Relaxed structures: Ti2Al

Films of Ti2Al with (10-10) faces were cut to different thicknesses. Each has the bulk's composition, and bare surfaces. Indices refer to the conventional cell of the ordered crystal (P-62m). On the hexagonal axes of the simpler crystal in which Al and Ti aren't told apart, (10-10) is of the type {11-20}. The in-plane lattice was held at the bulk's, and all atoms relaxed.

Ti2Al (P-62m), relaxed in r2SCAN:
{"group": "P-62m", "cell": {"a": 5.044, "c": 4.542}, "sites": [["Al", "2c", "1/3", "2/3", 0], ["Ti", "1a", 0, 0, 0], ["Ti", "3g", 0, 0.3756, 0.5]]}

Ti2Al (P-62m), relaxed in PBEsol:
{"group": "P-62m", "cell": {"a": 5.003, "c": 4.52}, "sites": [["Al", "2c", "1/3", "2/3", 0], ["Ti", "1a", 0, 0, 0], ["Ti", "3g", 0, 0.3736, 0.5]]}

Ti2Al (P-62m), relaxed in r2SCAN+D3(BJ)-ATM:
{"group": "P-62m", "cell": {"a": 5.019, "c": 4.527}, "sites": [["Al", "2c", "1/3", "2/3", 0], ["Ti", "1a", 0, 0, 0], ["Ti", "3g", 0, 0.3751, 0.5]]}

The (10-10) surface of Ti2Al (P-62m), 4.3 Å film, relaxed in r2SCAN:
6
Lattice="4.5424 0 0 0 5.043 0 0 0 16.2373" pbc="T T F"
Ti 2.271 2.353 6.731
Al 0 4.355 6.72
Ti 0 1.788 8.119
Ti 2.271 4.97 8.119
Ti 2.271 2.353 9.506
Al 0 4.355 9.518

The (10-10) surface of Ti2Al (P-62m), 4.3 Å film, relaxed in PBEsol:
6
Lattice="4.5205 0 0 0 5.0027 0 0 0 16.2373" pbc="T T F"
Al 0 4.345 6.713
Ti 2.26 2.308 6.753
Ti 0 1.793 8.119
Ti 2.26 4.912 8.119
Ti 2.26 2.308 9.484
Al 0 4.345 9.524

The (10-10) surface of Ti2Al (P-62m), 4.3 Å film, relaxed in r2SCAN+D3(BJ)-ATM:
6
Lattice="4.527 0 0 0 5.0197 0 0 0 16.2373" pbc="T T F"
Ti 2.264 2.329 6.728
Al 0 4.349 6.714
Ti 0 1.793 8.119
Ti 2.264 4.931 8.119
Ti 2.264 2.329 9.51
Al 0 4.349 9.523

The (10-10) surface of Ti2Al (P-62m), 8.7 Å film, relaxed in r2SCAN:
12
Lattice="4.5424 0 0 0 5.043 0 0 0 20.5699" pbc="T T F"
Ti 2.271 1.924 6.653
Al 0 4.987 6.789
Ti 0 2.456 8.137
Ti 2.271 4.3 8.102
Al 0 4.959 9.61
Ti 2.271 1.545 9.651
Ti 2.271 4.067 10.919
Al 0 2.438 10.96
Ti 0 4.978 12.433
Ti 2.271 1.779 12.468
Al 0 2.466 13.781
Ti 2.271 4.445 13.917

The (10-10) surface of Ti2Al (P-62m), 8.7 Å film, relaxed in PBEsol:
12
Lattice="4.5205 0 0 0 5.0027 0 0 0 20.5699" pbc="T T F"
Ti 2.26 1.916 6.707
Al 0 4.928 6.804
Ti 0 2.429 8.138
Ti 2.26 4.269 8.133
Ti 2.26 1.546 9.634
Al 0 4.923 9.619
Ti 2.26 4.047 10.936
Al 0 2.422 10.951
Ti 2.26 1.768 12.437
Ti 0 4.93 12.432
Al 0 2.427 13.766
Ti 2.26 4.417 13.863

The (10-10) surface of Ti2Al (P-62m), 8.7 Å film, relaxed in r2SCAN+D3(BJ)-ATM:
12
Lattice="4.527 0 0 0 5.0197 0 0 0 20.5699" pbc="T T F"
Ti 2.264 1.919 6.656
Al 0 4.958 6.79
Ti 0 2.442 8.143
Ti 2.264 4.283 8.108
Al 0 4.936 9.611
Ti 2.264 1.541 9.653
Ti 2.264 4.05 10.917
Al 0 2.426 10.959
Ti 0 4.951 12.427
Ti 2.264 1.773 12.462
Al 0 2.448 13.779
Ti 2.264 4.429 13.914

The (10-10) surface of Ti2Al (P-62m), 13.0 Å film, relaxed in r2SCAN:
18
Lattice="4.5424 0 0 0 5.043 0 0 0 24.9025" pbc="T T F"
Ti 2.271 1.951 6.628
Al 0 5.018 6.773
Ti 0 2.489 8.137
Ti 2.271 4.312 8.073
Ti 2.271 1.571 9.621
Al 0 4.999 9.591
Ti 2.271 4.054 10.81
Al 0 2.453 10.996
Ti 2.271 1.851 12.451
Ti 0 4.972 12.451
Al 0 2.453 13.907
Ti 2.271 4.054 14.093
Ti 2.271 1.571 15.281
Al 0 4.999 15.311
Ti 0 2.489 16.765
Ti 2.271 4.312 16.83
Al 0 5.018 18.129
Ti 2.271 1.951 18.274

The (10-10) surface of Ti2Al (P-62m), 13.0 Å film, relaxed in PBEsol:
18
Lattice="4.5205 0 0 0 5.0027 0 0 0 24.9025" pbc="T T F"
Ti 2.26 1.938 6.694
Al 0 4.959 6.804
Ti 2.26 4.277 8.115
Ti 0 2.462 8.163
Ti 2.26 1.566 9.629
Al 0 4.96 9.614
Ti 2.26 4.033 10.835
Al 0 2.438 11.008
Ti 2.26 1.831 12.451
Ti 0 4.937 12.451
Al 0 2.438 13.895
Ti 2.26 4.033 14.068
Ti 2.26 1.566 15.273
Al 0 4.96 15.289
Ti 0 2.462 16.74
Ti 2.26 4.277 16.787
Al 0 4.959 18.098
Ti 2.26 1.938 18.208

The (10-10) surface of Ti2Al (P-62m), 13.0 Å film, relaxed in r2SCAN+D3(BJ)-ATM:
18
Lattice="4.527 0 0 0 5.0197 0 0 0 24.9025" pbc="T T F"
Ti 2.264 1.947 6.641
Al 0 4.99 6.784
Ti 2.264 4.296 8.088
Ti 0 2.474 8.153
Ti 2.264 1.563 9.636
Al 0 4.975 9.603
Ti 2.264 4.037 10.819
Al 0 2.442 11.004
Ti 2.264 1.84 12.451
Ti 0 4.95 12.451
Al 0 2.442 13.899
Ti 2.264 4.037 14.084
Ti 2.264 1.563 15.266
Al 0 4.975 15.3
Ti 0 2.474 16.75
Ti 2.264 4.296 16.815
Al 0 4.99 18.119
Ti 2.264 1.947 18.262

The (10-10) surface of Ti2Al (P-62m), 17.3 Å film, relaxed in r2SCAN:
24
Lattice="4.5424 0 0 0 5.043 0 0 0 29.2352" pbc="T T F"
Ti 2.271 1.973 6.612
Al 0 0.004 6.759
Ti 0 2.514 8.124
Ti 2.271 4.332 8.054
Ti 2.271 1.586 9.596
Al 0 5.022 9.583
Ti 2.271 4.066 10.789
Al 0 2.466 10.982
Ti 2.271 1.851 12.416
Ti 0 4.983 12.45
Al 0 2.463 13.884
Ti 2.271 4.041 14.078
Ti 2.271 1.52 15.157
Al 0 4.985 15.352
Ti 0 2.462 16.785
Ti 2.271 4.372 16.82
Al 0 4.987 18.253
Ti 2.271 1.545 18.447
Ti 2.271 4.107 19.639
Al 0 2.5 19.653
Ti 0 5.035 21.111
Ti 2.271 1.811 21.181
Al 0 2.526 22.476
Ti 2.271 4.494 22.623

The (10-10) surface of Ti2Al (P-62m), 17.3 Å film, relaxed in PBEsol:
24
Lattice="4.5205 0 0 0 5.0027 0 0 0 29.2352" pbc="T T F"
Ti 2.26 1.958 6.695
Al 0 4.987 6.808
Ti 2.26 4.297 8.114
Ti 0 2.485 8.166
Ti 2.26 1.581 9.622
Al 0 4.981 9.623
Ti 2.26 4.043 10.83
Al 0 2.45 11.01
Ti 2.26 1.831 12.431
Ti 0 4.947 12.467
Al 0 2.446 13.89
Ti 2.26 4.017 14.074
Ti 2.26 1.516 15.161
Al 0 4.948 15.346
Ti 0 2.445 16.768
Ti 2.26 4.332 16.804
Al 0 4.951 18.225
Ti 2.26 1.541 18.405
Al 0 2.479 19.612
Ti 2.26 4.082 19.613
Ti 2.26 1.795 21.121
Ti 0 4.987 21.069
Al 0 2.485 22.428
Ti 2.26 4.46 22.54

The (10-10) surface of Ti2Al (P-62m), 17.3 Å film, relaxed in r2SCAN+D3(BJ)-ATM:
24
Lattice="4.527 0 0 0 5.0197 0 0 0 29.2352" pbc="T T F"
Ti 2.264 1.968 6.634
Al 0 5.018 6.78
Ti 0 2.498 8.148
Ti 2.264 4.316 8.079
Ti 2.264 1.579 9.62
Al 0 4.996 9.603
Ti 2.264 4.049 10.808
Al 0 2.455 10.999
Ti 2.264 1.84 12.425
Ti 0 4.961 12.46
Al 0 2.453 13.887
Ti 2.264 4.024 14.079
Ti 2.264 1.514 15.156
Al 0 4.962 15.348
Ti 0 2.451 16.776
Ti 2.264 4.35 16.81
Al 0 4.965 18.237
Ti 2.264 1.54 18.428
Al 0 2.487 19.632
Ti 2.264 4.089 19.615
Ti 0 5.008 21.087
Ti 2.264 1.806 21.156
Al 0 2.508 22.456
Ti 2.264 4.478 22.602
